Relaxed structures: NiCu4Al2

Biaxial strain was applied to NiCu4Al2 in the (0001) plane. Positive strain is tensile. The atoms and the rest of the lattice relaxed, so that the only stress is the imposed one.

NiCu4Al2 (R3m), +0.75% biaxial strain in the (0001) plane, relaxed in PBE (VASP):
{"group": "R3m", "cell": {"a": 2.703, "c": 42.717}, "sites": [["Al", "3a", 0, 0, 0.1453], ["Al", "3a", 0, 0, 0.9995], ["Cu", "3a", 0, 0, 0.2843], ["Cu", "3a", 0, 0, 0.4298], ["Cu", "3a", 0, 0, 0.57], ["Cu", "3a", 0, 0, 0.7148], ["Ni", "3a", 0, 0, 0.8564]]}

NiCu4Al2 (R3m), +1.5% biaxial strain in the (0001) plane, relaxed in PBE (VASP):
{"group": "R3m", "cell": {"a": 2.723, "c": 42.503}, "sites": [["Al", "3a", 0, 0, 0.1453], ["Al", "3a", 0, 0, 0.9995], ["Cu", "3a", 0, 0, 0.2843], ["Cu", "3a", 0, 0, 0.4298], ["Cu", "3a", 0, 0, 0.57], ["Cu", "3a", 0, 0, 0.7148], ["Ni", "3a", 0, 0, 0.8564]]}

NiCu4Al2 (R3m), +2.25% biaxial strain in the (0001) plane, relaxed in PBE (VASP):
{"group": "R3m", "cell": {"a": 2.743, "c": 42.286}, "sites": [["Al", "3a", 0, 0, 0.1454], ["Al", "3a", 0, 0, 0.9995], ["Cu", "3a", 0, 0, 0.2843], ["Cu", "3a", 0, 0, 0.4298], ["Cu", "3a", 0, 0, 0.57], ["Cu", "3a", 0, 0, 0.7147], ["Ni", "3a", 0, 0, 0.8564]]}

NiCu4Al2 (R3m), +2.25% biaxial strain in the (0001) plane, other dimensions held, relaxed in PBE (VASP):
{"group": "R3m", "cell": {"a": 2.743, "c": 42.929}, "sites": [["Al", "3a", 0, 0, 0.1454], ["Al", "3a", 0, 0, 0.9995], ["Cu", "3a", 0, 0, 0.2843], ["Cu", "3a", 0, 0, 0.4298], ["Cu", "3a", 0, 0, 0.5699], ["Cu", "3a", 0, 0, 0.7148], ["Ni", "3a", 0, 0, 0.8563]]}
